Relaxed structures: MgB2

In MgB2, one B atom in 48 was replaced by C, P or Ga. All runs used one cell of 72 atoms, in which the atoms and the lattice relaxed.

C substituting for B in MgB2 (P6/mmm), 1 in 48, relaxed in r2SCAN:
{"group": "R32", "cell": {"a": 10.606, "c": 21.046}, "sites": [["B", "3b", 0, 0, 0.5], ["B", "6c", 0, 0, 0.1663], ["B", "6c", 0, 0, 0.3332], ["B", "9d", 0, 0.1593, 0], ["B", "9d", 0, 0.4995, 0], ["B", "9d", 0, 0.6671, 0], ["B", "9e", 0, 0.1666, 0.5], ["B", "9e", 0, 0.5002, 0.5], ["B", "9e", 0, 0.6668, 0.5], ["B", "18f", 0, 0.1667, 0.1664], ["B", "18f", 0.0003, 0.5, 0.1666], ["B", "18f", 0.0011, 0.1686, 0.6668], ["B", "18f", 0.0038, 0.5029, 0.6666], ["C", "3a", 0, 0, 0], ["Mg", "18f", 0.0001, 0.8324, 0.0845], ["Mg", "18f", 0.0001, 0.3328, 0.0832], ["Mg", "18f", 0.0002, 0.8335, 0.4163], ["Mg", "18f", 0.0003, 0.8335, 0.2503]]}

C substituting for B in MgB2 (P6/mmm), 1 in 48, relaxed in PBEsol:
{"group": "R32", "cell": {"a": 10.587, "c": 20.982}, "sites": [["B", "3a", 0, 0, 0], ["B", "6c", 0, 0, 0.1668], ["B", "6c", 0, 0, 0.3337], ["B", "9d", 0, 0.1666, 0], ["B", "9d", 0, 0.5002, 0], ["B", "9d", 0, 0.6669, 0], ["B", "9e", 0, 0.1589, 0.5], ["B", "9e", 0, 0.4995, 0.5], ["B", "9e", 0, 0.667, 0.5], ["B", "18f", 0, 0.1667, 0.6664], ["B", "18f", 0.0003, 0.5, 0.6666], ["B", "18f", 0.0013, 0.1687, 0.1667], ["B", "18f", 0.0039, 0.5028, 0.1667], ["C", "3b", 0, 0, 0.5], ["Mg", "18f", 0.0001, 0.8323, 0.5845], ["Mg", "18f", 0.0001, 0.3328, 0.5832], ["Mg", "18f", 0.0002, 0.8335, 0.9163], ["Mg", "18f", 0.0003, 0.8335, 0.7503]]}

C substituting for B in MgB2 (P6/mmm), 1 in 48, relaxed in r2SCAN+rVV10:
{"group": "R32", "cell": {"a": 10.599, "c": 21.007}, "sites": [["B", "3b", 0, 0, 0.5], ["B", "6c", 0, 0, 0.1663], ["B", "6c", 0, 0, 0.3332], ["B", "9d", 0, 0.1594, 0], ["B", "9d", 0, 0.4995, 0], ["B", "9d", 0, 0.6672, 0], ["B", "9e", 0, 0.1666, 0.5], ["B", "9e", 0, 0.5002, 0.5], ["B", "9e", 0, 0.6669, 0.5], ["B", "18f", 0, 0.1667, 0.1664], ["B", "18f", 0.0003, 0.5, 0.1666], ["B", "18f", 0.0011, 0.1686, 0.6668], ["B", "18f", 0.0038, 0.5029, 0.6666], ["C", "3a", 0, 0, 0], ["Mg", "18f", 0.0001, 0.8324, 0.0844], ["Mg", "18f", 0.0001, 0.3328, 0.0832], ["Mg", "18f", 0.0002, 0.8335, 0.4163], ["Mg", "18f", 0.0003, 0.8334, 0.2503]]}

P substituting for B in MgB2 (P6/mmm), 1 in 48, relaxed in r2SCAN:
{"group": "R32", "cell": {"a": 10.676, "c": 21.161}, "sites": [["B", "3b", 0, 0, 0.5], ["B", "6c", 0, 0, 0.1661], ["B", "6c", 0, 0, 0.3332], ["B", "9d", 0, 0.1792, 0], ["B", "9d", 0, 0.5004, 0], ["B", "9d", 0, 0.6672, 0], ["B", "9e", 0, 0.1662, 0.5], ["B", "9e", 0, 0.5, 0.5], ["B", "9e", 0, 0.6674, 0.5], ["B", "18f", 0.0002, 0.167, 0.1664], ["B", "18f", 0.0008, 0.5001, 0.1666], ["B", "18f", 0.0009, "1/6", 0.3333], ["B", "18f", 0.0018, 0.5012, 0.3333], ["Mg", "18f", 0.0001, 0.3356, 0.0841], ["Mg", "18f", 0.0002, 0.8268, 0.0873], ["Mg", "18f", 0.0004, 0.8343, 0.4164], ["Mg", "18f", 0.0005, 0.8341, 0.2503], ["P", "3a", 0, 0, 0]]}

P substituting for B in MgB2 (P6/mmm), 1 in 48, relaxed in PBEsol:
{"group": "R32", "cell": {"a": 10.658, "c": 21.084}, "sites": [["B", "3a", 0, 0, 0], ["B", "6c", 0, 0, 0.1668], ["B", "6c", 0, 0, 0.3341], ["B", "9d", 0, 0.1662, 0], ["B", "9d", 0, 0.5, 0], ["B", "9d", 0, 0.6675, 0], ["B", "9e", 0, 0.1791, 0.5], ["B", "9e", 0, 0.5003, 0.5], ["B", "9e", 0, 0.667, 0.5], ["B", "18f", 0.0002, 0.167, 0.6664], ["B", "18f", 0.0008, 0.5001, 0.6666], ["B", "18f", 0.0009, 0.1666, 0.8332], ["B", "18f", 0.0019, 0.5014, 0.8334], ["Mg", "18f", 0.0001, 0.3355, 0.5841], ["Mg", "18f", 0.0002, 0.8265, 0.5871], ["Mg", "18f", 0.0004, 0.8344, 0.9164], ["Mg", "18f", 0.0005, 0.8342, 0.7502], ["P", "3b", 0, 0, 0.5]]}

P substituting for B in MgB2 (P6/mmm), 1 in 48, relaxed in r2SCAN+rVV10:
{"group": "R32", "cell": {"a": 10.669, "c": 21.122}, "sites": [["B", "3a", 0, 0, 0], ["B", "6c", 0, 0, 0.1668], ["B", "6c", 0, 0, 0.334], ["B", "9d", 0, 0.1662, 0], ["B", "9d", 0, 0.5, 0], ["B", "9d", 0, 0.6674, 0], ["B", "9e", 0, 0.1792, 0.5], ["B", "9e", 0, 0.5004, 0.5], ["B", "9e", 0, 0.6671, 0.5], ["B", "18f", 0.0002, 0.167, 0.6664], ["B", "18f", 0.0008, 0.5001, 0.6666], ["B", "18f", 0.0009, 0.1667, 0.8332], ["B", "18f", 0.0019, 0.5012, 0.8334], ["Mg", "18f", 0.0001, 0.3356, 0.5841], ["Mg", "18f", 0.0002, 0.8268, 0.5872], ["Mg", "18f", 0.0004, 0.8344, 0.9164], ["Mg", "18f", 0.0005, 0.8341, 0.7502], ["P", "3b", 0, 0, 0.5]]}

Ga substituting for B in MgB2 (P6/mmm), 1 in 48, relaxed in r2SCAN:
{"group": "R32", "cell": {"a": 10.712, "c": 21.164}, "sites": [["B", "3b", 0, 0, 0.5], ["B", "6c", 0, 0, 0.1659], ["B", "6c", 0, 0, 0.3333], ["B", "9d", 0, 0.1876, 0], ["B", "9d", 0, 0.5008, 0], ["B", "9d", 0, 0.6659, 0], ["B", "9e", 0, 0.1663, 0.5], ["B", "9e", 0, 0.4994, 0.5], ["B", "9e", 0, 0.6674, 0.5], ["B", "18f", 0.0002, 0.1671, 0.1667], ["B", "18f", 0.0005, 0.5001, 0.1666], ["B", "18f", 0.0025, 0.1661, 0.3333], ["B", "18f", 0.0044, 0.5016, 0.3333], ["Ga", "3a", 0, 0, 0], ["Mg", "18f", 0, 0.3362, 0.9154], ["Mg", "18f", 0, 0.8267, 0.9133], ["Mg", "18f", 0.0001, 0.8339, 0.2496], ["Mg", "18f", 0.0002, 0.8341, 0.417]]}

Ga substituting for B in MgB2 (P6/mmm), 1 in 48, relaxed in PBEsol:
{"group": "R32", "cell": {"a": 10.693, "c": 21.095}, "sites": [["B", "3a", 0, 0, 0], ["B", "6c", 0, 0, 0.1668], ["B", "6c", 0, 0, 0.3343], ["B", "9d", 0, 0.1662, 0], ["B", "9d", 0, 0.4995, 0], ["B", "9d", 0, 0.6675, 0], ["B", "9e", 0, 0.1879, 0.5], ["B", "9e", 0, 0.5005, 0.5], ["B", "9e", 0, 0.6657, 0.5], ["B", "18f", 0.0002, 0.1671, 0.6666], ["B", "18f", 0.0006, 0.5002, 0.6666], ["B", "18f", 0.0024, 0.1662, 0.8333], ["B", "18f", 0.0044, 0.502, 0.8334], ["Ga", "3b", 0, 0, 0.5], ["Mg", "18f", 0, 0.8263, 0.4135], ["Mg", "18f", 0, 0.3362, 0.4154], ["Mg", "18f", 0.0003, 0.8341, 0.7495], ["Mg", "18f", 0.0003, 0.8342, 0.917]]}

Ga substituting for B in MgB2 (P6/mmm), 1 in 48, relaxed in r2SCAN+rVV10:
{"group": "R32", "cell": {"a": 10.707, "c": 21.113}, "sites": [["B", "3b", 0, 0, 0.5], ["B", "6c", 0, 0, 0.1658], ["B", "6c", 0, 0, 0.3333], ["B", "9d", 0, 0.1873, 0], ["B", "9d", 0, 0.5008, 0], ["B", "9d", 0, 0.666, 0], ["B", "9e", 0, 0.1663, 0.5], ["B", "9e", 0, 0.4994, 0.5], ["B", "9e", 0, 0.6674, 0.5], ["B", "18f", 0.0002, 0.1671, 0.1666], ["B", "18f", 0.0005, 0.5001, 0.1666], ["B", "18f", 0.0024, 0.1661, 0.3333], ["B", "18f", 0.0045, 0.5016, 0.3334], ["Ga", "3a", 0, 0, 0], ["Mg", "18f", 0, 0.3362, 0.9154], ["Mg", "18f", 0, 0.8266, 0.9135], ["Mg", "18f", 0.0002, 0.834, 0.2496], ["Mg", "18f", 0.0002, 0.8341, 0.417]]}
